Relaxed structures: Ti2Sn2S7Se

A uniaxial stress strained Ti2Sn2S7Se along [1-100]. Positive strain is tensile. Indices refer to the conventional cell of the ordered crystal (P3m1). The atoms and the rest of the lattice relaxed, so that the only stress is the imposed one.

Ti2Sn2S7Se (P3m1), relaxed in LDA (CP2K):
{"group": "P3m1", "cell": {"a": 3.502, "c": 22.801}, "sites": [["S", "1a", 0, 0, 0.0013], ["S", "1a", 0, 0, 0.2568], ["S", "1a", 0, 0, 0.7449], ["S", "1b", "1/3", "2/3", 0.3774], ["S", "1b", "1/3", "2/3", 0.8694], ["S", "1c", "2/3", "1/3", 0.1248], ["S", "1c", "2/3", "1/3", 0.6274], ["Se", "1a", 0, 0, 0.5025], ["Sn", "1b", "1/3", "2/3", 0.1906], ["Sn", "1c", "2/3", "1/3", 0.9352], ["Ti", "1b", "1/3", "2/3", 0.6862], ["Ti", "1c", "2/3", "1/3", 0.4334]]}

Ti2Sn2S7Se (P3m1), -1.2% uniaxial strain along [1-100], relaxed in PBE+D3(BJ) (VASP):
{"group": "Cm", "cell": {"a": 6.059, "b": 3.55, "c": 23.231, "beta": 90.04}, "sites": [["S", "2a", 0.0029, 0, 0.9996], ["S", "2a", 0.1654, 0.5, 0.8742], ["S", "2a", 0.1664, 0.5, 0.3734], ["S", "2a", 0.3332, 0, 0.6217], ["S", "2a", 0.3347, 0, 0.1311], ["S", "2a", 0.4965, 0.5, 0.7427], ["S", "2a", 0.4979, 0.5, 0.2561], ["Se", "2a", 0.0014, 0, 0.4968], ["Sn", "2a", 0.1689, 0.5, 0.0655], ["Sn", "2a", 0.331, 0, 0.8085], ["Ti", "2a", 0.1681, 0.5, 0.5657], ["Ti", "2a", 0.3335, 0, 0.3148]]}

Ti2Sn2S7Se (P3m1), -1.2% uniaxial strain along [1-100], relaxed in LDA (CP2K):
{"group": "Cm", "cell": {"a": 5.992, "b": 3.512, "c": 22.873, "beta": 90.03}, "sites": [["S", "2a", 0.0029, 0, 0.9986], ["S", "2a", 0.1651, 0.5, 0.8751], ["S", "2a", 0.1658, 0.5, 0.3728], ["S", "2a", 0.3331, 0, 0.6228], ["S", "2a", 0.3346, 0, 0.1306], ["S", "2a", 0.4964, 0.5, 0.7431], ["S", "2a", 0.4974, 0.5, 0.255], ["Se", "2a", 0.0014, 0, 0.4975], ["Sn", "2a", 0.1688, 0.5, 0.0647], ["Sn", "2a", 0.3307, 0, 0.8093], ["Ti", "2a", 0.1677, 0.5, 0.5667], ["Ti", "2a", 0.336, 0, 0.3138]]}

Ti2Sn2S7Se (P3m1), +1.2% uniaxial strain along [1-100], relaxed in PBE+D3(BJ) (VASP):
{"group": "Cm", "cell": {"a": 6.206, "b": 3.535, "c": 23.089, "beta": 90.02}, "sites": [["S", "2a", 0.0019, 0, 0.9998], ["S", "2a", 0.1665, 0.5, 0.621], ["S", "2a", 0.1674, 0.5, 0.1311], ["S", "2a", 0.3326, 0, 0.3732], ["S", "2a", 0.3326, 0, 0.8741], ["S", "2a", 0.4977, 0.5, 0.7428], ["S", "2a", 0.4979, 0.5, 0.2565], ["Se", "2a", 0.0009, 0, 0.497], ["Sn", "2a", 0.1652, 0.5, 0.8086], ["Sn", "2a", 0.3346, 0, 0.0656], ["Ti", "2a", 0.1673, 0.5, 0.3148], ["Ti", "2a", 0.3356, 0, 0.5655]]}

Ti2Sn2S7Se (P3m1), +1.2% uniaxial strain along [1-100], relaxed in LDA (CP2K):
{"group": "Cm", "cell": {"a": 6.138, "b": 3.494, "c": 22.725, "beta": 90.02}, "sites": [["S", "2a", 0.0017, 0, 0.9986], ["S", "2a", 0.1661, 0.5, 0.6225], ["S", "2a", 0.1671, 0.5, 0.1305], ["S", "2a", 0.3316, 0, 0.8753], ["S", "2a", 0.3323, 0, 0.3724], ["S", "2a", 0.4967, 0.5, 0.7434], ["S", "2a", 0.4981, 0.5, 0.2551], ["Se", "2a", 0.0008, 0, 0.4976], ["Sn", "2a", 0.1642, 0.5, 0.8096], ["Sn", "2a", 0.3344, 0, 0.0647], ["Ti", "2a", 0.173, 0.5, 0.3136], ["Ti", "2a", 0.3339, 0, 0.5667]]}

Ti2Sn2S7Se (P3m1), +2.4% uniaxial strain along [1-100], relaxed in PBE+D3(BJ) (VASP):
{"group": "Cm", "cell": {"a": 6.28, "b": 3.528, "c": 23.014, "beta": 90.01}, "sites": [["S", "2a", 0.0057, 0, 0.9999], ["S", "2a", 0.1654, 0.5, 0.6207], ["S", "2a", 0.1699, 0.5, 0.1311], ["S", "2a", 0.3294, 0, 0.8741], ["S", "2a", 0.3306, 0, 0.3731], ["S", "2a", 0.4932, 0.5, 0.7429], ["S", "2a", 0.4959, 0.5, 0.2567], ["Se", "2a", 0.4994, 0.5, 0.497], ["Sn", "2a", 0.1612, 0.5, 0.8086], ["Sn", "2a", 0.3379, 0, 0.0656], ["Ti", "2a", 0.1722, 0.5, 0.3148], ["Ti", "2a", 0.3393, 0, 0.5655]]}

Ti2Sn2S7Se (P3m1), +2.4% uniaxial strain along [1-100], relaxed in LDA (CP2K):
{"group": "Cm", "cell": {"a": 6.211, "b": 3.488, "c": 22.63, "beta": 90.04}, "sites": [["S", "2a", 0.0028, 0, 0.9986], ["S", "2a", 0.1653, 0.5, 0.6221], ["S", "2a", 0.1675, 0.5, 0.1305], ["S", "2a", 0.3292, 0, 0.8754], ["S", "2a", 0.3343, 0, 0.3724], ["S", "2a", 0.4932, 0.5, 0.7434], ["S", "2a", 0.4999, 0.5, 0.2553], ["Se", "2a", 0.0027, 0, 0.4977], ["Sn", "2a", 0.1612, 0.5, 0.8096], ["Sn", "2a", 0.3352, 0, 0.0647], ["Ti", "2a", 0.1782, 0.5, 0.3136], ["Ti", "2a", 0.3304, 0, 0.5666]]}

Ti2Sn2S7Se (P3m1), +2.4% uniaxial strain along [1-100], other dimensions held, relaxed in PBE+D3(BJ) (VASP):
{"group": "Cm", "cell": {"a": 6.28, "b": 3.541, "c": 23.17, "beta": 90.0}, "sites": [["S", "2a", 0.0036, 0, 0.0005], ["S", "2a", 0.166, 0.5, 0.6202], ["S", "2a", 0.168, 0.5, 0.1307], ["S", "2a", 0.3293, 0, 0.3729], ["S", "2a", 0.3309, 0, 0.8734], ["S", "2a", 0.4953, 0.5, 0.2574], ["S", "2a", 0.4954, 0.5, 0.7432], ["Se", "2a", 0.4989, 0.5, 0.4974], ["Sn", "2a", 0.1631, 0.5, 0.8084], ["Sn", "2a", 0.3359, 0, 0.0657], ["Ti", "2a", 0.1728, 0.5, 0.315], ["Ti", "2a", 0.3409, 0, 0.5653]]}

Ti2Sn2S7Se (P3m1), +2.4% uniaxial strain along [1-100], other dimensions held, relaxed in LDA (CP2K):
{"group": "Cm", "cell": {"a": 6.211, "b": 3.502, "c": 22.793, "beta": 90.0}, "sites": [["S", "2a", 0.0003, 0, 0.2559], ["S", "2a", 0.0018, 0, 0.9992], ["S", "2a", 0.1654, 0.5, 0.6216], ["S", "2a", 0.1667, 0.5, 0.1301], ["S", "2a", 0.3297, 0, 0.8747], ["S", "2a", 0.334, 0, 0.372], ["S", "2a", 0.4944, 0.5, 0.7438], ["Se", "2a", 0.0028, 0, 0.4982], ["Sn", "2a", 0.162, 0.5, 0.8094], ["Sn", "2a", 0.3343, 0, 0.0648], ["Ti", "2a", 0.1784, 0.5, 0.3138], ["Ti", "2a", 0.3302, 0, 0.5666]]}
